Computed properties of Na9PTe3 (Pm-3m)

Na9PTe3 was modelled from Li9NS3 (Pm-3m) by replacing S by Te, then replacing Li by Na, then replacing N by P.

Method
PBEsol: plane-wave DFT (VASP), gave the structure
HSE06: hybrid DFT (VASP), at the PBEsol geometry
PET-OMat-S: machine-learned potential, relaxed for itself
HLE17: meta-GGA DFT (VASP), at the PBEsol geometry

Computing times, on virtual CPUs of a shared Intel Xeon server
Method | k-points | One run
PBEsol (VASP) | 4×4×4 | not given
HLE17 (VASP) | 4×4×4 | not given
r2SCAN (GPAW) | 4×4×4 | 15 min on 8 CPUs
DD-RSH-CAM (VASP) | 2×2×2 | not given
HSE06 (VASP) | 3×3×3 | not given
PET-OMat-S | n/a | under 1 s on 1 CPU
One run is the wall time to compute the 13-atom cell from scratch, at fixed geometry with those k-points, plus any analysis of its bands, orbitals and charges, which differs between methods. One run of DD-RSH-CAM (VASP) leaves out the run for its permittivity. Semilocal runs correct the energies, forces and stresses of HSE06 (VASP) for a coarse k-mesh, and a single run's time leaves them out.

Spin-orbit coupling is left out of the properties listed below, though the crystal holds Te. The formation energy's elemental references include orthorhombic P. HLE17 is the meta-GGA TPSS with its exchange raised by a quarter and its correlation halved, for band gaps. The HSE06 k-mesh is coarse, which can put its gap about 0.05 eV off.

Properties
Property | Method and value
Band gap (eV) | PBEsol gives 0.73, HSE06 gives 1.46, HLE17 gives 1.24
Formation energy (eV/atom) | PBEsol gives −0.713, PET-OMat-S gives −0.749
Volume per atom (Å³) | PBEsol gives 28.35, PET-OMat-S gives 29.26
Bulk modulus (GPa) | PBEsol gives 22, PET-OMat-S gives 21
Harmonic-mean electron mass (m_e) | PBEsol gives 0.177, HSE06 gives 0.215, HLE17 gives 0.270
Shear modulus (GPa) | PBEsol gives 14, PET-OMat-S gives 12
Debye temperature from elasticity (K) | PBEsol gives 238, PET-OMat-S gives 224

In PBEsol the gap is nearly direct; the valence edge is mainly P p; the conduction edge is mainly Na s and Te s.

Stability
At 0 K, PBEsol finds no imaginary vibration at the zone centre.

Structure
data_Na9PTe3
_symmetry_space_group_name_H-M 'Pm-3m'
_symmetry_Int_Tables_number 221
_cell_length_a 7.17
_cell_length_b 7.17
_cell_length_c 7.17
_cell_angle_alpha 90
_cell_angle_beta 90
_cell_angle_gamma 90
loop_
_atom_site_label
_atom_site_fract_x
_atom_site_fract_y
_atom_site_fract_z
Na1 0 0 0
Na2 0.2744 0.2744 0.2744
P1 0.5 0.5 0.5
Te1 0 0 0.5